Relaxed structures: ZnSiO3

In ZnSiO3, one Si atom in 8 was replaced by Mn, Co or Ni. All runs used one cell of 40 atoms, in which the atoms and the lattice relaxed.

Mn substituting for Si in ZnSiO3 (Ibam), 1 in 8, spin-polarized, relaxed in PBEsol:
40
Lattice="5.415 -5.3868 -0.3597 2.9224 5.3893 4.5779 -7.9367 -5.4166 5.3418" pbc="T T T"
O 0.899 -1.742 0.39
Zn 4.777 -2.777 0.833
Si 2.116 -0.86 1.009
O 3.311 -1.781 1.611
O -2.12 -1.724 1.995
O 1.501 0.001 2.258
O 1.36 -5.536 2.433
O 5.053 -3.657 2.527
O -0.338 -3.552 2.866
Zn 3.583 -2.662 3.313
Si 0.819 -4.478 3.539
Si 0.86 0.851 3.501
Zn -1.867 -2.676 3.67
Si -4.566 -4.536 3.877
O 2.071 -3.593 4.086
O 2.061 1.759 4.113
O -3.363 -3.62 4.478
O 0.245 -0.023 4.741
O 5.471 0.313 4.666
O 0.153 -5.222 4.821
O 3.816 -1.747 4.996
O -5.185 -5.395 5.125
O -1.713 -7.19 5.343
O -1.614 -1.769 5.368
Si 4.956 -0.83 5.704
Zn 2.322 -2.704 5.789
Zn 2.298 2.754 5.763
Si -0.395 -0.882 5.977
Mn -0.489 -6.258 6.113
Zn -3.072 -2.744 6.177
O 0.796 -1.807 6.586
O -4.54 -1.77 7.013
O -1.007 -0.012 7.221
O 2.558 -3.645 7.474
O -1.305 -5.882 7.702
O -2.856 -3.692 7.844
Zn 1.012 -2.774 8.243
Si -1.751 -4.623 8.617
Zn -4.35 -2.774 8.672
O -0.455 -3.725 9.06

Co substituting for Si in ZnSiO3 (Ibam), 1 in 8, spin-polarized, relaxed in PBEsol:
40
Lattice="5.4245 -5.4665 -0.3417 2.9409 5.4674 4.5743 -7.916 -5.4739 5.2682" pbc="T T T"
O 0.904 -1.764 0.402
Si 2.117 -0.869 1.02
O 3.322 -1.786 1.623
O -2.13 -1.741 1.997
O 1.501 0.01 2.256
O 1.359 -5.619 2.475
O 5.08 -3.683 2.544
O -0.319 -3.591 2.828
Zn 3.622 -2.666 3.323
Si 0.833 -4.497 3.535
Si 0.87 0.881 3.491
Zn -1.845 -2.726 3.649
Si -4.551 -4.6 3.821
O 2.098 -3.614 4.052
O 2.067 1.801 4.104
O -3.341 -3.69 4.424
O 0.259 -0.018 4.715
O 5.496 0.28 4.682
O 0.149 -5.148 4.868
O 3.835 -1.758 5.015
O -5.171 -5.462 5.063
O -1.659 -7.344 5.261
O -1.581 -1.807 5.335
Si 4.971 -0.844 5.737
Zn 2.301 2.818 5.741
Zn 2.339 -2.744 5.766
Si -0.371 -0.902 5.941
Zn -3.118 -8.255 6.12
Co -0.446 -6.324 6.059
Zn -3.032 -2.818 6.126
O 0.821 -1.83 6.55
O -4.496 -1.855 6.915
O -0.983 -0.019 7.172
O 2.601 -3.708 7.43
O -1.232 -5.831 7.594
O -2.832 -3.734 7.818
Zn 1.046 -2.838 8.189
Si -1.72 -4.638 8.585
Zn -4.321 -2.768 8.598
O -0.428 -3.761 9.036

Ni substituting for Si in ZnSiO3 (Ibam), 1 in 8, spin-polarized, relaxed in PBEsol:
40
Lattice="5.43 -5.4548 -0.3346 2.9386 5.445 4.5671 -7.9133 -5.4587 5.2707" pbc="T T T"
O 0.914 -1.768 0.404
Si 2.123 -0.872 1.023
O 3.327 -1.788 1.625
O -2.129 -1.73 2
O 1.502 0.001 2.259
O 1.352 -5.617 2.489
O 5.071 -3.696 2.54
O -0.318 -3.581 2.815
Zn 3.62 -2.671 3.322
Si 0.819 -4.491 3.544
Si 0.866 0.876 3.486
Zn -1.84 -2.726 3.646
Si -4.551 -4.587 3.824
O 2.091 -3.61 4.052
O 2.059 1.809 4.085
O -3.349 -3.664 4.423
O 0.267 -0.014 4.721
O 5.495 0.28 4.686
O 0.107 -5.095 4.88
O 3.842 -1.766 5.013
O -5.165 -5.444 5.072
O -1.629 -7.368 5.282
O -1.561 -1.815 5.334
Si 4.971 -0.848 5.739
Zn 2.295 2.814 5.728
Zn 2.344 -2.748 5.765
Si -0.358 -0.905 5.944
Zn -3.11 -8.237 6.125
Ni -0.42 -6.319 6.064
Zn -3.02 -2.809 6.126
O 0.838 -1.823 6.557
O -4.433 -1.794 6.94
O -0.977 -0.028 7.176
O 2.601 -3.719 7.424
O -1.25 -5.876 7.62
O -2.844 -3.754 7.803
Zn 1.054 -2.844 8.187
Si -1.721 -4.65 8.574
Zn -4.316 -2.762 8.589
O -0.44 -3.745 9.017
